Relaxed structures: Sc2In2S

A uniaxial stress strained Sc2In2S along [11-20]. Positive strain is tensile. Indices refer to the conventional cell of the ordered crystal (R-3m). The atoms and the rest of the lattice relaxed, so that the only stress is the imposed one.

Sc2In2S (R-3m), relaxed in optPBE-vdW (VASP):
{"group": "R-3m", "cell": {"a": 3.554, "c": 31.693}, "sites": [["In", "6c", 0, 0, 0.4548], ["S", "3a", 0, 0, 0], ["Sc", "6c", 0, 0, 0.2857]]}

Sc2In2S (R-3m), relaxed in HSE06 (our DFT code):
{"group": "R-3m", "cell": {"a": 3.521, "c": 31.423}, "sites": [["In", "6c", 0, 0, 0.4553], ["S", "3a", 0, 0, 0], ["Sc", "6c", 0, 0, 0.286]]}

Sc2In2S (R-3m), -0.5% uniaxial strain along [11-20], relaxed in r2SCAN (our DFT code):
{"group": "C2/m", "cell": {"a": 6.122, "b": 3.512, "c": 10.675, "beta": 100.85}, "sites": [["In", "4i", 0.0453, 0.5, 0.6345], ["S", "2a", 0, 0, 0], ["Sc", "4i", 0.2143, 0.5, 0.1431]]}

Sc2In2S (R-3m), -0.5% uniaxial strain along [11-20], relaxed in PBEsol (our DFT code):
{"group": "C2/m", "cell": {"a": 6.031, "b": 3.459, "c": 10.619, "beta": 100.71}, "sites": [["In", "4i", 0.0455, 0.5, 0.6346], ["S", "2a", 0, 0, 0], ["Sc", "4i", 0.2138, 0.5, 0.1419]]}

Sc2In2S (R-3m), -0.5% uniaxial strain along [11-20], relaxed in HSE06 (our DFT code):
{"group": "C2/m", "cell": {"a": 6.106, "b": 3.503, "c": 10.674, "beta": 100.75}, "sites": [["In", "4i", 0.0459, 0.5, 0.634], ["S", "2a", 0, 0, 0], ["Sc", "4i", 0.2137, 0.5, 0.1424]]}

Sc2In2S (R-3m), -1% uniaxial strain along [11-20], relaxed in r2SCAN (our DFT code):
{"group": "C2/m", "cell": {"a": 6.13, "b": 3.495, "c": 10.682, "beta": 100.68}, "sites": [["In", "4i", 0.0457, 0.5, 0.6344], ["S", "2a", 0, 0, 0], ["Sc", "4i", 0.2142, 0.5, 0.1433]]}

Sc2In2S (R-3m), -1% uniaxial strain along [11-20], relaxed in PBEsol (our DFT code):
{"group": "C2/m", "cell": {"a": 6.039, "b": 3.442, "c": 10.625, "beta": 100.52}, "sites": [["In", "4i", 0.046, 0.5, 0.6345], ["S", "2a", 0, 0, 0], ["Sc", "4i", 0.2138, 0.5, 0.1421]]}

Sc2In2S (R-3m), -1% uniaxial strain along [11-20], relaxed in HSE06 (our DFT code):
{"group": "C2/m", "cell": {"a": 6.112, "b": 3.486, "c": 10.681, "beta": 100.53}, "sites": [["In", "4i", 0.0468, 0.5, 0.6339], ["S", "2a", 0, 0, 0], ["Sc", "4i", 0.2134, 0.5, 0.1426]]}

Sc2In2S (R-3m), -1.5% uniaxial strain along [11-20], relaxed in r2SCAN (our DFT code):
{"group": "C2/m", "cell": {"a": 6.138, "b": 3.477, "c": 10.689, "beta": 100.52}, "sites": [["In", "4i", 0.046, 0.5, 0.6342], ["S", "2a", 0, 0, 0], ["Sc", "4i", 0.2142, 0.5, 0.1435]]}

Sc2In2S (R-3m), -1.5% uniaxial strain along [11-20], relaxed in PBEsol (our DFT code):
{"group": "C2/m", "cell": {"a": 6.048, "b": 3.425, "c": 10.631, "beta": 100.34}, "sites": [["In", "4i", 0.0466, 0.5, 0.6344], ["S", "2a", 0, 0, 0], ["Sc", "4i", 0.2137, 0.5, 0.1423]]}

Sc2In2S (R-3m), -1.5% uniaxial strain along [11-20], relaxed in optPBE-vdW (VASP):
{"group": "C2/m", "cell": {"a": 6.179, "b": 3.5, "c": 10.783, "beta": 100.51}, "sites": [["In", "4i", 0.0461, 0.5, 0.6353], ["S", "2a", 0, 0, 0], ["Sc", "4i", 0.2143, 0.5, 0.1434]]}

Sc2In2S (R-3m), -1.5% uniaxial strain along [11-20], relaxed in r2SCAN+SOC (our DFT code):
{"group": "C2/m", "cell": {"a": 6.137, "b": 3.476, "c": 10.684, "beta": 100.54}, "sites": [["In", "4i", 0.0458, 0.5, 0.6342], ["S", "2a", 0, 0, 0], ["Sc", "4i", 0.2143, 0.5, 0.1436]]}

Sc2In2S (R-3m), -1.5% uniaxial strain along [11-20], relaxed in HSE06 (our DFT code):
{"group": "C2/m", "cell": {"a": 6.117, "b": 3.468, "c": 10.688, "beta": 100.33}, "sites": [["In", "4i", 0.0476, 0.5, 0.6338], ["S", "2a", 0, 0, 0], ["Sc", "4i", 0.2132, 0.5, 0.1428]]}

Sc2In2S (R-3m), -1.5% uniaxial strain along [11-20], other dimensions held, relaxed in r2SCAN (our DFT code):
{"group": "C2/m", "cell": {"a": 6.114, "b": 3.477, "c": 10.669, "beta": 101.01}, "sites": [["In", "4i", 0.0428, 0.5, 0.6342], ["S", "2a", 0, 0, 0], ["Sc", "4i", 0.2158, 0.5, 0.1436]]}

Sc2In2S (R-3m), -1.5% uniaxial strain along [11-20], other dimensions held, relaxed in PBEsol (our DFT code):
{"group": "C2/m", "cell": {"a": 6.022, "b": 3.425, "c": 10.614, "beta": 100.9}, "sites": [["In", "4i", 0.0423, 0.5, 0.6343], ["S", "2a", 0, 0, 0], ["Sc", "4i", 0.2157, 0.5, 0.1425]]}

Sc2In2S (R-3m), -1.5% uniaxial strain along [11-20], other dimensions held, relaxed in HSE06 (our DFT code):
{"group": "C2/m", "cell": {"a": 6.099, "b": 3.468, "c": 10.669, "beta": 100.98}, "sites": [["In", "4i", 0.0426, 0.5, 0.6338], ["S", "2a", 0, 0, 0], ["Sc", "4i", 0.2154, 0.5, 0.1429]]}
